Sc3Ga (Pm-3m)

Sc3Ga was modelled from Sc3In (Pm-3m) by replacing In by Ga.

We optimised the atoms and lattice with plane-wave PBEsol in VASP, keeping the symmetry. For comparison we relaxed it with the machine-learned potential MACE-MPA-0 and r2SCAN (VASP).

Computing times, on virtual CPUs of a shared Intel Xeon server
Method | k-points | One run
PBEsol (VASP) | 8×8×8 | 25 s on 1 CPU
r2SCAN (VASP) | 8×8×8 | 87 s on 1 CPU
MACE-MPA-0 | n/a | under 1 s on 1 CPU
One run is the wall time to compute the 4-atom cell from scratch, at fixed geometry with those k-points, plus any analysis of its bands, orbitals and charges, which differs between methods.

The Fermi velocity is from interpolated bands, which at times puts it 10 to 20% too low. The density of states is a broadened average over interpolated bands, and can be 20% or more from the value at the Fermi level itself.

The crystal is cubic (Pm-3m). Its primitive cell in JSON:
{"lattice_angstrom": [[4.3218, 0.0, 0.0], [0.0, 4.3218, 0.0], [0.0, 0.0, 4.3218]], "species": ["Sc", "Sc", "Sc", "Ga"], "fractional": [[0.5, 0.5, 0.0], [0.5, 0.0, 0.5], [0.0, 0.5, 0.5], [0.0, 0.0, 0.0]]}

At 0 K, PBEsol finds no imaginary vibration at the zone centre.

Formation energy (eV/atom): PBEsol gives −0.342, MACE-MPA-0 gives −0.318, r2SCAN gives −0.339
Volume per atom (Å³): PBEsol gives 20.18, MACE-MPA-0 gives 21.28, r2SCAN gives 21.02
Bulk modulus (GPa): PBEsol gives 69, MACE-MPA-0 gives 66, r2SCAN gives 66
Density of states at E_F (states/eV per atom): PBEsol gives 1.54, r2SCAN gives 1.67
Shear modulus (GPa): PBEsol gives 41, MACE-MPA-0 gives 48, r2SCAN gives 37
Debye temperature from elasticity (K): PBEsol gives 379, MACE-MPA-0 gives 412, r2SCAN gives 363
Highest phonon at Γ (cm⁻¹): PBEsol gives 262, MACE-MPA-0 gives 222
Mean Fermi velocity (10⁵ m/s): PBEsol gives 2.0, r2SCAN gives 2.0

It has no band gap in PBEsol, and the states at the Fermi level are mainly Sc d.